Relaxed structures: Mg3STe2

Films of Mg3STe2 with (11-20) faces were cut to different thicknesses. Each has the bulk's composition, and bare surfaces. Indices refer to the conventional cell of the ordered crystal (P-3m1). On the cubic axes of the simpler crystal in which S and Te aren't told apart, (11-20) is of the type {110}. The in-plane lattice was held at the bulk's, and all atoms relaxed.

The (11-20) surface of Mg3STe2 (P-3m1), 4.0 Å film, relaxed in PBEsol (VASP):
12
Lattice="9.83 0 0 0 6.9498 0 0 0 15.0066" pbc="T T F"
Te 1.648 1.2 6.071
Te 8.182 5.749 6.071
S 4.915 3.475 6.705
Mg 6.449 1.371 7.079
Mg 0 3.475 7.091
Mg 3.381 5.579 7.079
Mg 0 0 7.915
Mg 3.381 2.104 7.927
Mg 6.449 4.846 7.927
S 4.915 0 8.302
Te 8.182 2.275 8.935
Te 1.648 4.675 8.935

The (11-20) surface of Mg3STe2 (P-3m1), 6.0 Å film, relaxed in PBEsol (VASP):
18
Lattice="9.83 0 0 0 6.9498 0 0 0 17.0132" pbc="T T F"
Te 1.791 1.075 6.344
Te 8.039 5.875 6.344
Mg 0 3.475 6.481
S 4.915 3.475 6.737
Mg 6.246 1.335 6.794
Mg 3.584 5.615 6.794
Mg 0 0 8.507
S 4.915 0 8.507
Mg 3.4 2.272 8.507
Te 8.227 2.352 8.507
Te 1.603 4.598 8.507
Mg 6.43 4.678 8.507
Mg 6.246 1.335 10.219
Mg 3.584 5.615 10.219
S 4.915 3.475 10.276
Mg 0 3.475 10.532
Te 1.791 1.075 10.669
Te 8.039 5.875 10.669

The (11-20) surface of Mg3STe2 (P-3m1), 8.0 Å film, relaxed in PBEsol (VASP):
24
Lattice="9.83 0 0 0 6.9498 0 0 0 19.0198" pbc="T T F"
Te 1.785 1.171 6.086
Te 8.045 5.778 6.086
Mg 0 3.475 6.674
S 4.915 3.475 6.761
Mg 6.301 1.317 6.956
Mg 3.529 5.633 6.956
Mg 0 0 7.897
Mg 3.354 2.205 8.195
Mg 6.476 4.745 8.195
S 4.915 0 8.465
Te 8.202 2.331 8.622
Te 1.628 4.619 8.622
Te 1.628 1.144 10.398
Te 8.202 5.805 10.398
S 4.915 3.475 10.554
Mg 6.476 1.27 10.825
Mg 3.354 5.68 10.825
Mg 0 3.475 11.123
Mg 3.529 2.158 12.064
Mg 6.301 4.792 12.064
Mg 0 0 12.346
S 4.915 0 12.259
Te 8.045 2.304 12.934
Te 1.785 4.646 12.934

The (11-20) surface of Mg3STe2 (P-3m1), 10.0 Å film, relaxed in PBEsol (VASP):
30
Lattice="9.83 0 0 0 6.9498 0 0 0 21.0263" pbc="T T F"
Te 1.862 1.117 6.24
Te 7.967 5.833 6.24
Mg 0 3.475 6.555
S 4.915 3.475 6.837
Mg 6.236 1.289 6.887
Mg 3.594 5.661 6.887
Mg 0 0 8.118
Mg 3.39 2.271 8.447
Mg 6.44 4.678 8.447
Te 8.197 2.317 8.489
Te 1.633 4.633 8.489
S 4.915 0 8.595
Te 1.712 1.085 10.513
Mg 6.274 1.228 10.513
Mg 0 3.475 10.513
S 4.915 3.475 10.513
Mg 3.556 5.721 10.513
Te 8.118 5.864 10.513
S 4.915 0 12.432
Te 8.197 2.317 12.538
Te 1.633 4.633 12.538
Mg 3.39 2.271 12.58
Mg 6.44 4.678 12.58
Mg 0 0 12.909
Mg 6.236 1.289 14.14
Mg 3.594 5.661 14.14
S 4.915 3.475 14.19
Mg 0 3.475 14.472
Te 1.862 1.117 14.787
Te 7.967 5.833 14.787
